Relaxed structures: K2BiNbO6

In K2BiNbO6, one O atom in 18 was replaced by N, F or P. All runs used one cell of 30 atoms, in which the atoms and the lattice relaxed.

N substituting for O in K2BiNbO6 (Fm-3m), 1 in 18, spin-polarized, relaxed in PBE (VASP):
{"group": "Fmm2", "cell": {"a": 8.279, "b": 24.84, "c": 8.292}, "sites": [["Bi", "4a", 0, 0, 0.1657], ["Bi", "8c", 0, 0.1673, 0.6666], ["K", "8b", 0.25, 0.25, 0.4166], ["K", "16e", 0.249, 0.0851, 0.9176], ["N", "4a", 0, 0, 0.4241], ["Nb", "4a", 0, 0, 0.6729], ["Nb", "8c", 0, 0.1666, 0.1668], ["O", "4a", 0, 0, 0.9117], ["O", "8c", 0, 0.0804, 0.6672], ["O", "8c", 0, 0.0869, 0.1649], ["O", "8c", 0, 0.1664, 0.4078], ["O", "8c", 0, 0.1667, 0.9249], ["O", "8c", 0, 0.2471, 0.1663], ["O", "8d", 0.2394, 0, 0.6637], ["O", "16e", 0.2414, 0.1668, 0.1664]]}

F substituting for O in K2BiNbO6 (Fm-3m), 1 in 18, relaxed in PBE (VASP):
{"group": "Fmm2", "cell": {"a": 8.288, "b": 24.857, "c": 8.413}, "sites": [["Bi", "4a", 0, 0, 0.1571], ["Bi", "8c", 0, 0.167, 0.6668], ["F", "4a", 0, 0, 0.4298], ["K", "8b", 0.25, 0.25, 0.4167], ["K", "16e", 0.2475, 0.0864, 0.4172], ["Nb", "4a", 0, 0, 0.6828], ["Nb", "8c", 0, 0.1671, 0.167], ["O", "4a", 0, 0, 0.9046], ["O", "8c", 0, 0.0799, 0.6623], ["O", "8c", 0, 0.0882, 0.1682], ["O", "8c", 0, 0.1662, 0.9254], ["O", "8c", 0, 0.1671, 0.4072], ["O", "8c", 0, 0.2474, 0.1659], ["O", "8d", 0.2354, 0, 0.6665], ["O", "16e", 0.2415, 0.1671, 0.1663]]}
